Relaxed structures: ZnO

Superlattices of ZnO and MgO were built with (0001) interfaces. Each has n planes of Zn and then n of Mg, and n was varied. Each stands free: its atoms and lattice relaxed, so the two kinds of layer share one in-plane lattice. The two pure crystals are given unstrained, in the same structure.

MgZnO2 (P3m1), 1 + 1 superlattice, relaxed in PBE (VASP):
{"group": "P3m1", "cell": {"a": 3.3, "c": 5.208}, "sites": [["Mg", "1a", 0, 0, 0.494], ["O", "1a", 0, 0, 0.8788], ["O", "1c", "2/3", "1/3", 0.3869], ["Zn", "1c", "2/3", "1/3", 0.0009]]}

MgZnO2 (P3m1), 2 + 2 superlattice, relaxed in PBE (VASP):
{"group": "P3m1", "cell": {"a": 3.298, "c": 10.435}, "sites": [["Mg", "1a", 0, 0, 0.2481], ["Mg", "1c", "2/3", "1/3", 0.4963], ["O", "1a", 0, 0, 0.4394], ["O", "1a", 0, 0, 0.9426], ["O", "1c", "2/3", "1/3", 0.195], ["O", "1c", "2/3", "1/3", 0.6883], ["Zn", "1a", 0, 0, 0.749], ["Zn", "1c", "2/3", "1/3", 0.002]]}

MgZnO2 (P3m1), 3 + 3 superlattice, relaxed in PBE (VASP):
{"group": "P3m1", "cell": {"a": 3.297, "c": 15.657}, "sites": [["Mg", "1a", 0, 0, 0.1663], ["Mg", "1a", 0, 0, 0.4967], ["Mg", "1c", "2/3", "1/3", 0.3314], ["O", "1a", 0, 0, 0.2939], ["O", "1a", 0, 0, 0.6246], ["O", "1a", 0, 0, 0.9627], ["O", "1c", "2/3", "1/3", 0.131], ["O", "1c", "2/3", "1/3", 0.4588], ["O", "1c", "2/3", "1/3", 0.7942], ["Zn", "1a", 0, 0, 0.8335], ["Zn", "1c", "2/3", "1/3", 0.0023], ["Zn", "1c", "2/3", "1/3", 0.6651]]}

MgZnO2 (P3m1), 4 + 4 superlattice, relaxed in PBE (VASP):
{"group": "P3m1", "cell": {"a": 3.297, "c": 20.879}, "sites": [["Mg", "1a", 0, 0, 0.1255], ["Mg", "1a", 0, 0, 0.3729], ["Mg", "1c", "2/3", "1/3", 0.2492], ["Mg", "1c", "2/3", "1/3", 0.4968], ["O", "1a", 0, 0, 0.2211], ["O", "1a", 0, 0, 0.4684], ["O", "1a", 0, 0, 0.7199], ["O", "1a", 0, 0, 0.9728], ["O", "1c", "2/3", "1/3", 0.099], ["O", "1c", "2/3", "1/3", 0.3448], ["O", "1c", "2/3", "1/3", 0.5928], ["O", "1c", "2/3", "1/3", 0.8464], ["Zn", "1a", 0, 0, 0.6231], ["Zn", "1a", 0, 0, 0.8759], ["Zn", "1c", "2/3", "1/3", 0.0025], ["Zn", "1c", "2/3", "1/3", 0.7494]]}
